Computed properties of Be6S5O (P31m)

Be6S5O was derived from BeO (P63mc) by replacing 83.3% of the O by S in an ordered pattern.

How was it computed?
Structure relaxed by HSE06 in our DFT code. Relaxed separately: r2SCAN (our DFT code), the machine-learned potential SevenNet-l3i5 and PBEsol (VASP).

Computing times, on virtual CPUs of a shared AMD EPYC server
Method | k-points | One run
HSE06 (our DFT code) | 6×6×6 | 94 s on 2 CPUs
PBEsol (VASP) | 6×6×6 | not given
r2SCAN (our DFT code) | 6×6×6 | 32 s on 1 CPU
r2SCANh (our DFT code) | 4×4×4 | 2.1 min on 1 CPU
HSE06+BSE (VASP) | 6×6×6 | not given
SevenNet-l3i5 | n/a | under 1 s on 1 CPU
One run is the wall time to compute the 12-atom cell from scratch, at fixed geometry with those k-points, plus any analysis of its bands, orbitals and charges, which differs between methods. Semilocal runs correct the energies, forces and stresses of r2SCANh (our DFT code) for a coarse k-mesh, and a single run's time leaves them out. The time of a method with +BSE in its name includes its semilocal bands and screening, but not the run whose gap it borrows.

Where are the atoms?
data_Be6S5O
_symmetry_space_group_name_H-M 'P31m'
_symmetry_Int_Tables_number 157
_cell_length_a 5.724
_cell_length_b 5.724
_cell_length_c 5.418
_cell_angle_alpha 90
_cell_angle_beta 90
_cell_angle_gamma 120
loop_
_atom_site_label
_atom_site_fract_x
_atom_site_fract_y
_atom_site_fract_z
Be1 0 0.7189 0.9855
Be2 0.3333 0.6667 0.4939
Be3 0 0 0.5634
S1 0 0.6812 0.3763
S2 0.3333 0.6667 0.8761
O1 0 0 0.8792

What does the calculation predict?
Band gap (eV): HSE06 gives 4.42, r2SCAN gives 3.87, PBEsol gives 3.24
Volume per atom (Å³): HSE06 gives 12.81, r2SCAN gives 12.94, SevenNet-l3i5 gives 13.17, PBEsol gives 12.74
Bulk modulus (GPa): SevenNet-l3i5 gives 102
Harmonic-mean electron mass (m_e): r2SCAN gives 0.497, PBEsol gives 0.500
Harmonic-mean hole mass (m_e): r2SCAN gives 0.59, PBEsol gives 0.58
Shear modulus (GPa): SevenNet-l3i5 gives 56

In HSE06 the gap is indirect. rVV10 in our DFT code disagrees on the shear modulus, giving 73 GPa. Excitons were added by the Bethe-Salpeter equation (HSE06+BSE, in VASP), on PBEsol bands moved rigidly to the gap of HSE06. The equation's k-mesh and limited bands can put its refractive index 5% off, or 10% near the absorption edge. HSE06's gap is often 1 to 3 eV too narrow in a wide-gap crystal, and about 1 eV in a thin film, which puts the excitons too low by as much, and an index up to 15% too high. In HSE06+BSE, the mean refractive index at 589 nm is 2.43.

What is known of its stability?
At 0 K, HSE06 finds no imaginary vibration at the zone centre. Its HSE06 energy of mixing from BeO and BeS in the P63mc structure is +104 meV/atom.